Crystal record: PtNi3Sn2Si2 (Pm)

PtNi3Sn2Si2 was modelled from PtNi3Ge2Si2 (Pm; itself made from NiGe by substitution) by replacing Ge by Sn.

Structure relaxed by PBE in the program VASP. Relaxed separately: the machine-learned potential SevenNet-l3i5.

Computing times, on virtual CPUs of a shared server
Method | k-points | One run
PBE (VASP) | 6×10×6 | 4 min on 2 CPUs
r2SCAN (VASP) | 6×10×6 | 5 min on 6 CPUs
SevenNet-l3i5 | n/a | under 1 s on 1 CPU
One run is the wall time to compute the 8-atom cell from scratch, at fixed geometry with those k-points, plus any analysis of its bands, orbitals and charges, which differs between methods.

The density of states is a broadened average over interpolated bands, and can be 20% or more from the value at the Fermi level itself. The properties listed below are for a state with no moment on Ni.

data_PtNi3Sn2Si2
_symmetry_space_group_name_H-M 'Pm'
_symmetry_Int_Tables_number 6
_cell_length_a 5.958
_cell_length_b 3.477
_cell_length_c 5.971
_cell_angle_alpha 90
_cell_angle_beta 90.37
_cell_angle_gamma 90
loop_
_atom_site_label
_atom_site_fract_x
_atom_site_fract_y
_atom_site_fract_z
Si1 0.6928 0 0.0756
Si2 0.8144 0.5 0.6054
Ni1 0.5494 0 0.6956
Ni2 0.9668 0 0.8118
Ni3 0.9593 0.5 0.1694
Sn1 0.299 0.5 0.906
Sn2 0.1821 0 0.4195
Pt1 0.5361 0.5 0.3166

Property | PBE | SevenNet-l3i5
Formation energy (eV/atom) | −0.396 | −0.426
Volume per atom (Å³) | 15.46 | 15.24
Bulk modulus (GPa) | n/a | 132
Density of states at E_F (states/eV per atom) | 0.30 | n/a

It has no band gap in PBE.

At 0 K, SevenNet-l3i5 finds no imaginary vibration in a supercell of 16 atoms.